Relaxed structures: Mn3Fe3Ga2

Biaxial strain was applied to Mn3Fe3Ga2 in the (010) plane. Positive strain is tensile. Indices refer to the conventional cell of the ordered crystal (Amm2). On the hexagonal axes of the simpler crystal in which Mn and Fe aren't told apart, (010) is of the type {11-20}. The atoms and the rest of the lattice relaxed, so that the only stress is the imposed one.

Mn3Fe3Ga2 (Amm2), -3% biaxial strain in the (010) plane, spin-polarized, relaxed in PBEsol (Quantum ESPRESSO):
{"group": "Amm2", "cell": {"a": 3.961, "b": 5.434, "c": 8.567}, "sites": [["Fe", "2b", 0.5, 0, 0.1423], ["Fe", "4d", 0, 0.247, 0.0923], ["Ga", "2a", 0, 0, 0.3386], ["Ga", "2b", 0.5, 0, 0.6602], ["Mn", "2a", 0, 0, 0.8601], ["Mn", "4e", 0.5, 0.2454, 0.9071]]}

Mn3Fe3Ga2 (Amm2), -1.5% biaxial strain in the (010) plane, spin-polarized, relaxed in PBEsol (Quantum ESPRESSO):
{"group": "Amm2", "cell": {"a": 4.023, "b": 5.28, "c": 8.699}, "sites": [["Fe", "2b", 0.5, 0, 0.1464], ["Fe", "4d", 0, 0.246, 0.0877], ["Ga", "2a", 0, 0, 0.3353], ["Ga", "2b", 0.5, 0, 0.6639], ["Mn", "2a", 0, 0, 0.8556], ["Mn", "4e", 0.5, 0.2452, 0.9117]]}

Mn3Fe3Ga2 (Amm2), +1.5% biaxial strain in the (010) plane, spin-polarized, relaxed in PBEsol (Quantum ESPRESSO):
{"group": "Amm2", "cell": {"a": 4.145, "b": 4.997, "c": 8.964}, "sites": [["Fe", "2b", 0.5, 0, 0.1608], ["Fe", "4d", 0, 0.2405, 0.0772], ["Ga", "2a", 0, 0, 0.3304], ["Ga", "2b", 0.5, 0, 0.6691], ["Mn", "2a", 0, 0, 0.8389], ["Mn", "4e", 0.5, 0.2387, 0.9232]]}

Mn3Fe3Ga2 (Amm2), +3% biaxial strain in the (010) plane, spin-polarized, relaxed in PBEsol (Quantum ESPRESSO):
{"group": "Amm2", "cell": {"a": 4.206, "b": 4.946, "c": 9.097}, "sites": [["Fe", "2b", 0.5, 0, 0.162], ["Fe", "4d", 0, 0.2408, 0.0757], ["Ga", "2a", 0, 0, 0.3291], ["Ga", "2b", 0.5, 0, 0.6704], ["Mn", "2a", 0, 0, 0.8379], ["Mn", "4e", 0.5, 0.2381, 0.9246]]}

Mn3Fe3Ga2 (Amm2), +3% biaxial strain in the (010) plane, other dimensions held, spin-polarized, relaxed in PBEsol (Quantum ESPRESSO):
{"group": "Amm2", "cell": {"a": 4.206, "b": 5.059, "c": 9.097}, "sites": [["Fe", "2b", 0.5, 0, 0.1605], ["Fe", "4d", 0, 0.2393, 0.0764], ["Ga", "2a", 0, 0, 0.3306], ["Ga", "2b", 0.5, 0, 0.6692], ["Mn", "2a", 0, 0, 0.839], ["Mn", "4e", 0.5, 0.237, 0.9239]]}
